Relaxed structures: NaLaTi2O6

Shear strain was applied to NaLaTi2O6 between [010] and [001]. The strain is the decrease of the right angle between them, in hundredths of a radian. Indices refer to the conventional cell of the ordered crystal (Amm2). On the cubic axes of the simpler crystal in which Na and La aren't told apart, [001] is of the type <110> and [010] is of the type <110>. Only the atoms relaxed in the strained cells.

NaLaTi2O6 (Amm2), unstable to distortion according to a learned potential, relaxed in PBE (Quantum ESPRESSO):
{"group": "Amm2", "cell": {"a": 7.856, "b": 5.515, "c": 5.531}, "sites": [["La", "2b", 0.5, 0, 0.0067], ["Na", "2a", 0, 0, 0.0196], ["O", "2a", 0, 0, 0.4881], ["O", "2b", 0.5, 0, 0.4832], ["O", "8f", 0.2666, 0.249, 0.2375], ["Ti", "4c", 0.2406, 0, 0.506]]}

NaLaTi2O6 (Amm2), +1.8% shear strain between [010] and [001], relaxed in PBE (Quantum ESPRESSO):
{"group": "Pm", "cell": {"a": 3.87, "b": 7.856, "c": 3.94, "beta": 90.16}, "sites": [["La", "1b", 0.997, 0.5, 0.9839], ["Na", "1a", 0.9986, 0, 0.9631], ["O", "1a", 0.4951, 0, 0.5163], ["O", "1b", 0.4947, 0.5, 0.5256], ["O", "2c", 0.4951, 0.2665, 0.017], ["O", "2c", 0.9953, 0.2664, 0.5212], ["Ti", "2c", 0.4968, 0.2405, 0.4875]]}

NaLaTi2O6 (Amm2), +3.6% shear strain between [010] and [001], relaxed in PBE (Quantum ESPRESSO):
{"group": "Pm", "cell": {"a": 3.835, "b": 7.856, "c": 3.975, "beta": 90.16}, "sites": [["La", "1b", 0.9966, 0.5, 0.9786], ["Na", "1a", 0.9974, 0, 0.955], ["O", "1a", 0.4955, 0, 0.5169], ["O", "1b", 0.4953, 0.5, 0.5292], ["O", "2c", 0.4956, 0.2664, 0.0201], ["O", "2c", 0.9957, 0.2661, 0.5266], ["Ti", "2c", 0.4962, 0.2402, 0.4836]]}

NaLaTi2O6 (Amm2), +5.4% shear strain between [010] and [001], relaxed in PBE (Quantum ESPRESSO):
{"group": "Pm", "cell": {"a": 3.8, "b": 7.856, "c": 4.011, "beta": 90.17}, "sites": [["La", "1b", 0.9964, 0.5, 0.9734], ["Na", "1a", 0.9974, 0, 0.948], ["O", "1a", 0.4955, 0, 0.5163], ["O", "1b", 0.4954, 0.5, 0.5317], ["O", "2c", 0.4956, 0.2663, 0.023], ["O", "2c", 0.9958, 0.2657, 0.5324], ["Ti", "2c", 0.4961, 0.24, 0.4799]]}
